Relaxed structures from a DFT study of interstitial B in InSe (R3m)

They can include metastable forms and reference structures, such as a clean host or a free molecule. Learned potentials proposed many of the starting structures, and made any amorphous part.

A periodic cell (BIn24Se24, charge -3), relaxed in HSE06:
49
Lattice="-8.0384 2.3205 -8.4174 -2.0096 -8.1217 -8.4174 -10.048 1.1602 8.4174" pbc="T T T"
In -10.055 -5.823 -16.444
In -10.025 -5.835 -13.57
Se -10.071 -3.323 -12.726
Se -6.067 -5.78 -9.767
Se -8.079 -2.339 -9.812
Se -12.138 -2.321 -9.713
B -10.067 -5.907 -9.387
In -11.867 -4.803 -8.662
In -8.29 -4.763 -8.576
In -15.954 -4.607 -8.588
In -6.071 -1.282 -8.552
In -10.082 -1.237 -8.512
In -4.093 -4.699 -8.447
In -14.04 -1.124 -8.367
In -15.726 -4.594 -5.863
In -11.983 -4.648 -5.839
In -7.95 -4.501 -5.772
In -5.992 -1.296 -5.813
In -4.053 -4.69 -5.668
In -10.11 -1.222 -5.739
In -18.076 -1.16 -5.608
In -14.028 -1.138 -5.583
Se -5.583 1.041 -4.808
Se -10.401 1.102 -4.614
Se -9.963 -5.737 -4.465
Se -13.905 -5.807 -4.404
Se -6.054 -5.8 -4.378
Se -16.046 -2.38 -4.423
Se -12.045 -2.394 -4.387
Se -4.039 -2.374 -4.426
Se -8.036 -2.165 -4.403
Se -14.127 1.143 -4.261
Se -7.728 1.35 -2.668
Se -12.051 2.246 -1.404
Se -8.034 -4.549 -1.264
Se -14.043 -1.229 -1.323
Se -6.164 -1.197 -1.252
Se -10.045 -1.17 -1.18
Se -12.056 -4.755 -1.11
Se -1.997 -1.1 -1.07
Se -16.135 2.351 -1.096
In -4.19 0.042 -0.104
In -10.067 -3.465 0.037
In -12.08 -0.003 -0.033
In -8.086 0.212 0.105
In -4.282 0.068 2.662
In -12.089 0.008 2.765
In -8.094 -0.053 2.859
Se -10.15 -1.185 4.102

A periodic cell (BIn24Se24, charge -2, net moment 1 μB), relaxed in HSE06:
49
Lattice="-8.0384 2.3205 -8.4174 -2.0096 -8.1217 -8.4174 -10.048 1.1602 8.4174" pbc="T T T"
In -10.048 -5.795 -16.717
In -10.05 -5.783 -13.909
Se -10.083 -3.399 -12.796
Se -8.044 -2.336 -9.8
Se -6.081 -5.767 -9.743
Se -12.107 -2.358 -9.713
B -10.04 -5.928 -9.219
In -11.85 -4.765 -8.514
In -8.263 -4.703 -8.531
In -4.08 -4.665 -8.47
In -15.959 -4.638 -8.543
In -10.064 -1.22 -8.545
In -14.033 -1.132 -8.401
In -15.874 -4.63 -5.791
In -10.073 -1.27 -5.773
In -6.021 -1.245 -5.763
In -12.011 -4.691 -5.72
In -4.054 -4.653 -5.691
In -8.003 -4.584 -5.729
In -14.014 -1.15 -5.613
Se -10.248 1.094 -4.663
Se -5.816 1.114 -4.66
Se -14.004 -5.824 -4.376
Se -9.983 -5.811 -4.408
Se -6.036 -5.802 -4.392
Se -16.042 -2.364 -4.428
Se -12.022 -2.378 -4.395
Se -4.044 -2.346 -4.426
Se -8.038 -2.245 -4.408
Se -14.007 1.106 -4.245
Se -8.022 1.587 -2.597
Se -8.023 -4.592 -1.255
Se -14.042 -1.181 -1.308
Se -6.152 -1.185 -1.264
Se -11.981 2.277 -1.333
Se -12.059 -4.671 -1.223
Se -10.005 -1.169 -1.178
Se -2.031 -1.12 -1.183
Se -16.08 2.337 -1.209
In -16.104 -0.071 -0.104
In -4.168 0.038 -0.106
In -10.056 -3.476 0.022
In -12.04 -0.008 -0.028
In -8.055 0.147 0.167
In -4.205 0.059 2.666
In -10.045 -3.487 2.794
In -12.064 -0.008 2.766
In -8.041 -0.143 2.913
Se -10.15 -1.219 4.126

A periodic cell (BIn24Se24, charge -1, net moment 2 μB), relaxed in HSE06:
49
Lattice="-8.0384 2.3205 -8.4174 -2.0096 -8.1217 -8.4174 -10.048 1.1602 8.4174" pbc="T T T"
In -10.044 -5.839 -14.231
Se -10.046 -3.512 -12.967
Se -9.981 -5.974 -10.795
Se -6.108 -5.803 -9.723
Se -12.099 -2.404 -9.681
Se -8.061 -2.419 -9.736
B -10.077 -5.8 -8.959
In -16.018 -4.666 -8.529
In -4.083 -4.674 -8.505
In -10.065 -1.247 -8.508
In -11.979 -4.711 -8.324
In -8.145 -4.716 -8.349
In -15.982 -4.66 -5.761
In -6.036 -1.245 -5.755
In -4.056 -4.676 -5.729
In -10.051 -1.261 -5.729
In -12.112 -4.642 -5.558
In -7.969 -4.638 -5.575
In -14.031 -1.158 -5.648
Se -10.067 1.111 -4.595
Se -5.969 1.123 -4.626
Se -16.064 -2.357 -4.461
Se -10.033 -5.813 -4.366
Se -4.045 -2.375 -4.445
Se -8.027 -2.276 -4.37
Se -14.117 -5.86 -4.327
Se -5.964 -5.863 -4.348
Se -12.036 -2.294 -4.339
Se -14.006 1.124 -4.323
Se -12.069 -4.633 -1.327
Se -8.013 -4.638 -1.305
Se -14.043 -1.183 -1.319
Se -6.11 -1.16 -1.266
Se -2.06 -1.208 -1.296
Se -16.048 2.271 -1.331
Se -11.981 2.296 -1.282
Se -10.014 -1.136 -1.242
In -10.039 -3.478 -0.074
In -16.107 -0.082 -0.108
In -4.086 0 -0.076
In -6.014 -3.473 -0.018
In -12.051 -0.011 -0.025
In -8.048 0.101 0.094
In -10.024 -3.482 2.701
In -4.074 0.002 2.703
In -12.062 -0.026 2.769
In -8.032 -0.073 2.867
Se -10.097 -1.228 4.069
In -10.048 1.132 8.263

A periodic cell (BIn24Se24, charge +3), relaxed in HSE06:
49
Lattice="-8.0384 2.3205 -8.4174 -2.0096 -8.1217 -8.4174 -10.048 1.1602 8.4174" pbc="T T T"
In -9.206 -5.283 -15.288
Se -10.027 -3.312 -12.723
In -10.106 -5.849 -12.153
Se -6.023 -5.78 -9.815
Se -8.012 -2.329 -9.808
Se -11.978 -2.22 -9.768
Se -10.072 -5.818 -9.515
In -16.146 -4.543 -8.554
In -12.217 -4.511 -8.476
In -9.93 -1.159 -8.463
In -7.914 -4.574 -8.443
In -4.042 -4.66 -5.707
In -16.037 -4.556 -5.707
In -12.064 -4.613 -5.704
In -8.013 -4.629 -5.659
In -9.986 -1.192 -5.669
In -13.999 -1.126 -5.676
In -6.051 -1.146 -5.705
Se -14.081 -5.798 -4.491
Se -10.049 -5.802 -4.5
Se -4.01 -2.317 -4.517
Se -6.004 -5.772 -4.389
Se -16.018 -2.29 -4.412
Se -12.013 -2.325 -4.421
Se -7.99 -2.316 -4.397
Se -14.032 1.191 -4.427
Se -5.846 1.103 -4.299
Se -10.268 1.016 -4.236
Se -7.949 -4.577 -1.38
Se -12.049 -4.965 -1.31
Se -10.064 -1.256 -1.339
Se -14.082 -1.159 -1.318
Se -5.896 -1.146 -1.339
Se -12.148 2.349 -1.347
Se -16.376 2.5 -1.341
Se -1.676 -0.974 -1.182
In -9.994 -3.579 -0.105
In -14.09 -3.523 -0.089
In -16.131 0.025 -0.087
In -12.05 0.003 -0.096
In -5.943 -3.439 -0.042
In -7.998 -0.201 -0.05
In -3.945 0.1 -0.044
In -9.966 -3.481 2.743
In -12.04 0.002 2.669
In -8.014 -0.02 2.725
In -3.997 0.065 2.75
Se -10.043 -1.166 3.961
B -10.035 1.182 7.452

A periodic cell (BIn24Se24, charge +3), relaxed in DD-RSH-CAM:
49
Lattice="-8.0384 2.3205 -8.4174 -2.0096 -8.1217 -8.4174 -10.048 1.1602 8.4174" pbc="T T T"
In -10.084 -5.869 -14.089
Se -10.03 -3.601 -12.751
Se -10.054 -5.813 -9.69
Se -6.007 -5.815 -9.727
Se -12.083 -2.353 -9.726
Se -8.015 -2.366 -9.689
In -19.957 -4.644 -8.506
In -12.068 -4.663 -8.437
In -8.027 -4.692 -8.434
In -16.055 -4.622 -8.443
In -10.065 -1.365 -8.398
In -14.075 -1.182 -8.43
In -6.163 -1.008 -5.676
In -3.917 -4.737 -5.638
In -16.084 -4.561 -5.635
In -12.035 -4.586 -5.631
In -7.994 -4.615 -5.631
In -10.064 -1.156 -5.59
In -14.079 -1.125 -5.638
Se -5.973 -5.771 -4.377
Se -14.066 -5.745 -4.385
Se -12.072 -2.287 -4.351
Se -7.997 -2.303 -4.354
Se -16.11 -2.24 -4.363
Se -14.066 1.206 -4.369
Se -10.053 1.156 -4.362
Se -6.022 1.209 -4.351
Se -10.028 -5.727 -4.317
Se -3.724 -2.31 -4.221
B -2.009 -1.976 -3.252
Se -2.021 -1.277 -1.372
Se -14.092 -1.232 -1.368
Se -10.048 -1.2 -1.358
Se -12.061 2.386 -1.36
Se -12.057 -4.664 -1.323
Se -8.055 -4.628 -1.278
Se -6.104 -1.187 -1.298
Se -16.007 2.271 -1.325
In -12.083 0.017 -0.289
In -16.025 -0.046 -0.081
In -8.121 -0.015 -0.065
In -14.047 -3.507 -0.039
In -10.066 -3.478 -0.047
In -4.178 0.028 -0.047
In -12.065 0.246 2.504
In -10.134 -3.555 2.772
In -3.985 0.015 2.786
In -7.893 0.184 2.762
Se -10.344 -1.131 4.202

A periodic cell (BIn24Se24, charge +2, net moment 1 μB), relaxed in DD-RSH-CAM:
49
Lattice="-8.0384 2.3205 -8.4174 -2.0096 -8.1217 -8.4174 -10.048 1.1602 8.4174" pbc="T T T"
In -10.076 -5.846 -14.106
Se -10.039 -3.578 -12.75
Se -10.063 -5.81 -9.692
Se -6 -5.803 -9.72
Se -12.082 -2.355 -9.733
Se -8.002 -2.362 -9.701
In -12.076 -4.658 -8.437
In -8.031 -4.683 -8.444
In -16.066 -4.621 -8.447
In -10.054 -1.341 -8.423
In -14.071 -1.109 -5.654
In -3.938 -4.703 -5.617
In -16.081 -4.556 -5.641
In -12.049 -4.582 -5.632
In -7.996 -4.612 -5.644
In -10.035 -1.16 -5.621
In -6.034 -1.035 -5.642
Se -5.991 -5.793 -4.39
Se -14.074 -5.736 -4.372
Se -12.065 -2.274 -4.375
Se -7.973 -2.29 -4.385
Se -16.084 -2.242 -4.372
Se -14.086 1.219 -4.394
Se -10.053 1.159 -4.394
Se -6.025 1.233 -4.366
Se -10.03 -5.714 -4.341
Se -3.774 -2.329 -4.243
B -1.998 -2.216 -3.233
Se -2.013 -1.32 -1.393
Se -12.057 -4.633 -1.314
Se -8.064 -4.62 -1.27
Se -14.098 -1.205 -1.335
Se -10.051 -1.186 -1.33
Se -6.093 -1.176 -1.308
Se -16.026 2.296 -1.329
Se -12.066 2.366 -1.341
In -12.083 0.011 -0.217
In -11.973 -6.956 -0.109
In -4.126 0.012 -0.076
In -14.051 -3.486 -0.017
In -10.067 -3.467 -0.015
In -6.03 -3.494 -0.029
In -16.05 -0.011 -0.05
In -8.099 -0.006 -0.042
In -12.074 0.221 2.575
In -10.123 -3.527 2.803
In -4.002 0.006 2.76
In -8.012 0.147 2.789
Se -10.287 -1.148 4.165

A periodic cell (BIn24Se24, charge +1), relaxed in DD-RSH-CAM:
49
Lattice="-8.0384 2.3205 -8.4174 -2.0096 -8.1217 -8.4174 -10.048 1.1602 8.4174" pbc="T T T"
In -10.039 -5.305 -16.021
In -10.076 -5.537 -13.279
Se -10.047 -3.071 -12.462
Se -5.938 -5.861 -9.679
Se -10.071 -5.799 -9.74
Se -7.997 -2.467 -9.664
Se -12.079 -2.323 -9.72
In -16.335 -4.673 -8.555
In -12.124 -4.655 -8.48
In -8.008 -4.79 -8.427
In -10.014 -1.307 -8.448
In -6.054 -1.216 -8.429
In -16.198 -4.598 -5.703
In -12.056 -4.617 -5.683
In -14.079 -1.162 -5.659
In -11.928 2.305 -5.695
In -8.025 -4.658 -5.636
In -4.011 -4.54 -5.572
In -10.027 -1.114 -5.629
In -6.073 -1.027 -5.628
Se -14.128 -5.732 -4.5
Se -14.015 1.209 -4.506
Se -10.058 -5.785 -4.406
Se -5.996 -5.828 -4.412
Se -16.092 -2.311 -4.398
Se -12.045 -2.305 -4.417
Se -8.02 -2.31 -4.416
Se -4.053 -2.185 -4.408
Se -10.115 1.109 -4.188
Se -5.962 1.188 -4.195
Se -1.74 -1.394 -1.603
Se -16.309 2.128 -1.629
Se -8.106 -4.629 -1.309
Se -5.899 -1.19 -1.275
Se -14.099 -1.142 -1.314
Se -10.032 -1.142 -1.309
Se -12.193 2.361 -1.293
Se -12.082 -4.654 -1.144
B -18.069 2.547 -0.858
In -3.76 -0.109 -0.118
In -12.072 0.019 -0.08
In -7.973 -0.012 -0.1
In -6.058 -3.522 -0.031
In -14.072 -3.414 0.033
In -10.058 -3.424 -0.001
In -12.072 0.049 2.709
In -8.002 0.059 2.685
In -10.07 -3.44 2.807
Se -10.016 -1.067 3.938

A periodic cell (BIn24Se24, net moment 1 μB), relaxed in DD-RSH-CAM:
49
Lattice="-8.0384 2.3205 -8.4174 -2.0096 -8.1217 -8.4174 -10.048 1.1602 8.4174" pbc="T T T"
In -10.041 -5.801 -14.197
Se -10.047 -3.53 -12.844
Se -8.051 -2.353 -9.757
Se -6.081 -5.783 -9.746
Se -12.063 -2.412 -9.717
B -10.042 -5.528 -9.087
In -16.011 -4.691 -8.537
In -4.05 -4.682 -8.483
In -10.065 -1.214 -8.503
In -8.046 -4.614 -8.377
In -14.036 -1.258 -8.434
In -12.05 -4.669 -8.338
In -4.025 -4.672 -5.675
In -15.983 -4.629 -5.746
In -18.068 -1.211 -5.655
In -10.062 -1.203 -5.707
In -6.024 -1.198 -5.712
In -12.133 -4.593 -5.556
In -7.959 -4.558 -5.585
In -14.052 -1.156 -5.641
Se -10.099 1.177 -4.583
Se -5.966 1.173 -4.573
Se -14.072 1.201 -4.451
Se -10.029 -5.74 -4.39
Se -16.047 -2.351 -4.405
Se -4.03 -2.354 -4.412
Se -8.036 -2.224 -4.351
Se -14.106 -5.829 -4.321
Se -5.996 -5.817 -4.349
Se -12.046 -2.261 -4.327
Se -8.036 1.503 -2.137
Se -12.086 -4.675 -1.349
Se -8.024 -4.667 -1.315
Se -6.027 -1.28 -1.294
Se -14.063 -1.193 -1.312
Se -2.047 -1.204 -1.331
Se -16.047 2.282 -1.34
Se -11.976 2.264 -1.312
Se -10.092 -1.279 -1.242
In -16.093 -0.045 -0.088
In -4.056 0.009 -0.117
In -10.075 -3.607 -0.03
In -8.044 -0.173 -0.013
In -12.075 -0.03 -0.025
In -4.073 0.075 2.666
In -12.079 0.008 2.775
In -8.054 0.086 2.791
Se -10.037 -1.178 3.974
In -10.052 1.115 8.275

A periodic cell (BIn24Se24, charge -1), relaxed in DD-RSH-CAM:
49
Lattice="-8.0384 2.3205 -8.4174 -2.0096 -8.1217 -8.4174 -10.048 1.1602 8.4174" pbc="T T T"
In -10.036 -5.806 -14.178
Se -10.044 -3.532 -12.83
Se -6.067 -5.775 -9.772
Se -8.05 -2.331 -9.765
Se -12.064 -2.432 -9.706
B -10.04 -5.551 -9.117
In -15.981 -4.697 -8.54
In -4.06 -4.704 -8.472
In -10.072 -1.241 -8.49
In -6.057 -1.226 -8.496
In -12.01 -4.736 -8.353
In -8.088 -4.645 -8.418
In -14.008 -1.269 -8.419
In -15.957 -4.641 -5.758
In -4.032 -4.687 -5.661
In -10.074 -1.198 -5.692
In -6.033 -1.195 -5.709
In -12.176 -4.546 -5.578
In -7.915 -4.49 -5.629
In -18.062 -1.213 -5.637
In -14.042 -1.145 -5.631
Se -10.134 1.201 -4.62
Se -5.94 1.179 -4.588
Se -14.083 1.227 -4.468
Se -10.022 -5.69 -4.438
Se -16.036 -2.359 -4.406
Se -4.032 -2.358 -4.417
Se -14.109 -5.831 -4.285
Se -6.006 -5.813 -4.333
Se -12.054 -2.231 -4.284
Se -8.043 -2.178 -4.315
Se -8.03 1.413 -2.17
Se -12.08 -4.69 -1.333
Se -8.011 -4.666 -1.296
Se -6.036 -1.304 -1.285
Se -14.065 -1.21 -1.292
Se -2.049 -1.214 -1.302
Se -11.984 2.238 -1.327
Se -16.042 2.276 -1.319
Se -10.104 -1.306 -1.198
In -4.083 0.025 -0.147
In -10.072 -3.627 -0.007
In -8.047 -0.123 -0.039
In -12.08 -0.033 -0.013
In -4.096 0.106 2.632
In -12.078 0.023 2.788
In -8.052 0.132 2.756
Se -10.023 -1.162 3.961
In -10.047 1.103 8.294

A periodic cell (BIn24Se24, charge -2, net moment 1 μB), relaxed in DD-RSH-CAM:
49
Lattice="-8.0384 2.3205 -8.4174 -2.0096 -8.1217 -8.4174 -10.048 1.1602 8.4174" pbc="T T T"
In -10.049 -5.795 -16.724
In -10.051 -5.781 -13.896
Se -10.083 -3.395 -12.788
Se -6.08 -5.766 -9.754
Se -8.043 -2.336 -9.81
Se -12.109 -2.354 -9.725
B -10.04 -5.929 -9.216
In -15.96 -4.637 -8.552
In -10.064 -1.22 -8.555
In -11.852 -4.76 -8.523
In -8.258 -4.702 -8.538
In -4.08 -4.665 -8.48
In -15.87 -4.629 -5.784
In -10.074 -1.272 -5.765
In -6.02 -1.246 -5.755
In -12.012 -4.691 -5.71
In -4.055 -4.653 -5.683
In -8.002 -4.584 -5.718
In -18.082 -1.164 -5.616
In -14.013 -1.15 -5.603
Se -10.251 1.093 -4.659
Se -5.814 1.114 -4.654
Se -14.003 -5.824 -4.364
Se -9.983 -5.812 -4.4
Se -6.037 -5.803 -4.382
Se -16.042 -2.364 -4.42
Se -12.022 -2.379 -4.384
Se -4.044 -2.346 -4.416
Se -8.038 -2.245 -4.398
Se -14.01 1.107 -4.234
Se -8.022 1.582 -2.6
Se -8.024 -4.592 -1.265
Se -14.042 -1.181 -1.317
Se -6.149 -1.188 -1.276
Se -11.981 2.279 -1.343
Se -12.059 -4.673 -1.232
Se -10.006 -1.17 -1.188
Se -2.031 -1.119 -1.193
Se -16.081 2.337 -1.219
In -16.104 -0.07 -0.112
In -4.168 0.039 -0.116
In -10.056 -3.477 0.012
In -5.996 -3.454 0.009
In -12.04 -0.007 -0.037
In -8.052 0.138 0.159
In -4.209 0.059 2.672
In -12.064 -0.007 2.776
In -8.042 -0.143 2.921
Se -10.149 -1.217 4.135

A periodic cell (BIn24Se24, charge -3), relaxed in DD-RSH-CAM:
49
Lattice="-8.0384 2.3205 -8.4174 -2.0096 -8.1217 -8.4174 -10.048 1.1602 8.4174" pbc="T T T"
In -10.055 -5.822 -16.455
In -10.026 -5.834 -13.565
Se -10.071 -3.324 -12.718
Se -6.067 -5.779 -9.777
Se -8.078 -2.34 -9.822
Se -12.138 -2.319 -9.725
B -10.069 -5.906 -9.381
In -11.872 -4.799 -8.667
In -8.285 -4.761 -8.582
In -15.956 -4.606 -8.596
In -6.07 -1.282 -8.56
In -4.093 -4.699 -8.457
In -10.082 -1.237 -8.522
In -14.042 -1.127 -8.374
In -15.722 -4.592 -5.857
In -11.983 -4.646 -5.827
In -7.949 -4.501 -5.761
In -5.991 -1.298 -5.806
In -4.054 -4.691 -5.66
In -10.11 -1.223 -5.731
In -18.076 -1.16 -5.6
In -14.027 -1.137 -5.573
Se -5.583 1.043 -4.807
Se -10.402 1.104 -4.612
Se -9.961 -5.738 -4.457
Se -13.904 -5.807 -4.393
Se -6.054 -5.801 -4.367
Se -16.046 -2.38 -4.415
Se -12.045 -2.394 -4.374
Se -4.038 -2.376 -4.417
Se -8.036 -2.164 -4.393
Se -14.128 1.143 -4.249
Se -7.725 1.349 -2.668
Se -12.052 2.248 -1.413
Se -8.034 -4.549 -1.275
Se -14.043 -1.229 -1.332
Se -6.162 -1.201 -1.26
Se -10.046 -1.171 -1.191
Se -12.057 -4.755 -1.121
Se -1.997 -1.101 -1.081
Se -16.136 2.351 -1.107
In -4.189 0.043 -0.114
In -10.067 -3.465 0.028
In -12.079 -0.002 -0.043
In -8.085 0.204 0.1
In -4.287 0.069 2.668
In -12.09 0.009 2.774
In -8.095 -0.056 2.869
Se -10.151 -1.185 4.113

A periodic cell (BIn24Se24, charge -1, net moment 2 μB), relaxed in DD-RSH-CAM:
49
Lattice="-8.0384 2.3205 -8.4174 -2.0096 -8.1217 -8.4174 -10.048 1.1602 8.4174" pbc="T T T"
In -10.044 -5.839 -14.223
Se -10.046 -3.512 -12.959
Se -9.982 -5.973 -10.795
Se -6.106 -5.804 -9.735
Se -12.099 -2.402 -9.692
Se -8.06 -2.418 -9.747
B -10.078 -5.799 -8.952
In -16.018 -4.666 -8.538
In -4.082 -4.674 -8.515
In -10.065 -1.247 -8.518
In -8.139 -4.714 -8.357
In -11.985 -4.708 -8.331
In -15.98 -4.66 -5.753
In -4.057 -4.676 -5.721
In -10.051 -1.262 -5.721
In -6.035 -1.246 -5.747
In -7.968 -4.638 -5.566
In -14.03 -1.157 -5.639
In -12.113 -4.642 -5.548
Se -10.067 1.111 -4.587
Se -5.968 1.124 -4.618
Se -16.063 -2.358 -4.452
Se -10.032 -5.814 -4.359
Se -4.045 -2.375 -4.435
Se -8.026 -2.276 -4.36
Se -14.117 -5.86 -4.316
Se -5.964 -5.864 -4.337
Se -12.036 -2.294 -4.329
Se -14.006 1.124 -4.312
Se -12.069 -4.633 -1.337
Se -8.013 -4.638 -1.315
Se -14.044 -1.183 -1.328
Se -6.108 -1.161 -1.278
Se -2.059 -1.208 -1.306
Se -10.015 -1.137 -1.253
Se -16.049 2.271 -1.341
Se -11.983 2.296 -1.293
In -10.039 -3.478 -0.083
In -16.107 -0.081 -0.116
In -4.086 0 -0.086
In -6.015 -3.473 -0.027
In -12.051 -0.011 -0.034
In -8.047 0.095 0.086
In -10.023 -3.481 2.71
In -4.076 0.003 2.711
In -12.061 -0.025 2.778
In -8.031 -0.075 2.876
Se -10.097 -1.228 4.079
In -10.048 1.133 8.254

A periodic cell (BIn24Se24, charge +3), relaxed in DD-RSH-CAM:
49
Lattice="-8.0384 2.3205 -8.4174 -2.0096 -8.1217 -8.4174 -10.048 1.1602 8.4174" pbc="T T T"
In -9.209 -5.285 -15.298
Se -10.027 -3.316 -12.721
In -10.107 -5.85 -12.144
Se -6.022 -5.78 -9.825
Se -8.012 -2.328 -9.818
Se -11.978 -2.219 -9.778
Se -10.073 -5.818 -9.509
In -16.148 -4.545 -8.566
In -12.222 -4.508 -8.481
In -9.929 -1.156 -8.472
In -7.909 -4.571 -8.448
In -4.043 -4.66 -5.699
In -16.036 -4.555 -5.698
In -12.064 -4.614 -5.693
In -18.002 -1.16 -5.664
In -9.986 -1.195 -5.661
In -13.998 -1.126 -5.666
In -6.052 -1.148 -5.698
In -8.011 -4.629 -5.647
Se -14.081 -5.799 -4.481
Se -10.048 -5.801 -4.488
Se -4.01 -2.317 -4.508
Se -6.003 -5.773 -4.377
Se -16.017 -2.29 -4.401
Se -12.013 -2.325 -4.41
Se -7.99 -2.316 -4.385
Se -14.033 1.191 -4.415
Se -5.849 1.104 -4.296
Se -10.267 1.016 -4.232
Se -7.95 -4.577 -1.39
Se -12.148 2.349 -1.357
Se -16.377 2.5 -1.354
Se -12.049 -4.966 -1.323
Se -10.064 -1.256 -1.349
Se -14.082 -1.158 -1.327
Se -5.896 -1.145 -1.348
Se -1.677 -0.974 -1.196
In -9.997 -3.58 -0.117
In -14.087 -3.523 -0.099
In -5.943 -3.439 -0.051
In -7.998 -0.206 -0.054
In -16.13 0.028 -0.097
In -12.05 0.003 -0.105
In -3.942 0.099 -0.053
In -12.04 0.002 2.678
In -8.014 -0.019 2.736
In -3.999 0.066 2.758
Se -10.043 -1.166 3.972
B -10.036 1.181 7.446

A periodic cell (BIn24Se24, net moment 1 μB), relaxed in HSE06:
49
Lattice="-8.0384 2.3205 -8.4174 -2.0096 -8.1217 -8.4174 -10.048 1.1602 8.4174" pbc="T T T"
In -10.123 -5.754 -13.985
Se -10.037 -3.422 -12.756
Se -10.076 -5.835 -9.756
Se -6.014 -5.828 -9.722
Se -12.052 -2.353 -9.719
Se -8.082 -2.439 -9.65
In -12.089 -4.683 -8.474
In -8.064 -4.767 -8.439
In -3.99 -4.737 -8.425
In -16.093 -4.615 -8.37
In -6.035 -1.335 -8.42
In -10.066 -1.19 -8.434
In -8.022 2.293 -8.332
In -12.063 -4.671 -5.684
In -8.02 -4.691 -5.664
In -4.004 -4.637 -5.65
In -14.062 -1.197 -5.72
In -10.069 -1.152 -5.652
In -15.999 -4.559 -5.597
In -6.044 -1.073 -5.636
Se -14.005 1.173 -4.581
Se -8.027 -2.337 -4.453
Se -4.024 -2.28 -4.461
Se -14.036 -5.817 -4.36
Se -10.047 -5.85 -4.437
Se -6 -5.831 -4.415
Se -12.068 -2.353 -4.422
Se -16.074 -2.225 -4.362
Se -6.01 1.221 -4.399
Se -10.087 1.133 -4.333
Se -16.074 1.498 -2.132
Se -12.065 -4.73 -1.289
Se -8.05 -4.673 -1.329
Se -14.065 -1.279 -1.285
Se -10.085 -1.204 -1.32
Se -5.999 -1.198 -1.329
Se -1.924 -1.214 -1.3
Se -12.113 2.34 -1.316
B -16.071 2.589 -0.671
In -10.065 -3.535 -0.076
In -6.044 -3.525 -0.078
In -3.953 -0.05 -0.11
In -12.095 0.009 -0.107
In -8.042 -0.045 -0.132
In -8.032 0 2.631
In -10.063 -3.523 2.702
In -3.928 0.012 2.664
In -12.11 0.074 2.658
Se -10.099 -1.144 3.827

A periodic cell (BIn24Se24, net moment 1 μB), relaxed in DD-RSH-CAM:
49
Lattice="-8.0384 2.3205 -8.4174 -2.0096 -8.1217 -8.4174 -10.048 1.1602 8.4174" pbc="T T T"
In -10.123 -5.754 -13.973
Se -10.037 -3.422 -12.745
Se -10.077 -5.835 -9.767
Se -6.015 -5.827 -9.732
Se -12.053 -2.353 -9.729
Se -8.083 -2.439 -9.659
In -12.088 -4.683 -8.483
In -8.065 -4.767 -8.448
In -3.988 -4.738 -8.434
In -16.085 -4.614 -8.377
In -6.035 -1.333 -8.43
In -10.066 -1.19 -8.443
In -8.031 2.292 -8.338
In -12.063 -4.672 -5.675
In -8.02 -4.692 -5.655
In -14.062 -1.198 -5.712
In -15.998 -4.558 -5.585
In -4.004 -4.637 -5.641
In -10.069 -1.152 -5.643
In -6.044 -1.074 -5.626
Se -14.005 1.173 -4.573
Se -4.024 -2.28 -4.451
Se -10.047 -5.851 -4.427
Se -5.999 -5.832 -4.405
Se -12.068 -2.354 -4.412
Se -8.028 -2.338 -4.444
Se -16.074 -2.224 -4.351
Se -6.01 1.222 -4.39
Se -14.035 -5.818 -4.349
Se -10.087 1.133 -4.321
Se -16.074 1.503 -2.137
Se -12.063 -4.732 -1.299
Se -8.051 -4.673 -1.34
Se -14.065 -1.28 -1.294
Se -10.085 -1.203 -1.331
Se -5.999 -1.199 -1.34
Se -1.928 -1.216 -1.312
Se -12.11 2.338 -1.328
B -16.071 2.594 -0.669
In -10.065 -3.535 -0.086
In -6.045 -3.526 -0.087
In -12.095 0.009 -0.117
In -8.043 -0.045 -0.143
In -3.954 -0.05 -0.12
In -8.032 0 2.637
In -10.063 -3.524 2.711
In -3.926 0.012 2.672
In -12.111 0.075 2.666
Se -10.099 -1.144 3.834
